Relaxed structures: FePtNi2

Biaxial strain was applied to FePtNi2 in the (001) plane. Positive strain is tensile. Indices refer to the conventional cell of the ordered crystal (Pmmm). On the tetragonal axes of the simpler crystal in which Fe and Pt aren't told apart, (001) is of the type {100}. The atoms and the rest of the lattice relaxed, so that the only stress is the imposed one.

FePtNi2 (Pmmm), -0.8% biaxial strain in the (001) plane, spin-polarized, relaxed in PBEsol (VASP):
{"group": "Pmmm", "cell": {"a": 2.579, "b": 3.489, "c": 5.261}, "sites": [["Fe", "1c", 0, 0, 0.5], ["Ni", "2t", 0.5, 0.5, 0.2671], ["Pt", "1a", 0, 0, 0]]}

FePtNi2 (Pmmm), +0.8% biaxial strain in the (001) plane, spin-polarized, relaxed in PBEsol (VASP):
{"group": "Pmmm", "cell": {"a": 2.621, "b": 3.545, "c": 5.179}, "sites": [["Fe", "1c", 0, 0, 0.5], ["Ni", "2t", 0.5, 0.5, 0.2644], ["Pt", "1a", 0, 0, 0]]}

FePtNi2 (Pmmm), +1.6% biaxial strain in the (001) plane, spin-polarized, relaxed in PBEsol (VASP):
{"group": "Pmmm", "cell": {"a": 2.642, "b": 3.573, "c": 5.143}, "sites": [["Fe", "1c", 0, 0, 0.5], ["Ni", "2t", 0.5, 0.5, 0.263], ["Pt", "1a", 0, 0, 0]]}

FePtNi2 (Pmmm), +1.6% biaxial strain in the (001) plane, other dimensions held, spin-polarized, relaxed in PBEsol (VASP):
{"group": "Pmmm", "cell": {"a": 2.642, "b": 3.573, "c": 5.219}, "sites": [["Fe", "1c", 0, 0, 0.5], ["Ni", "2t", 0.5, 0.5, 0.264], ["Pt", "1a", 0, 0, 0]]}
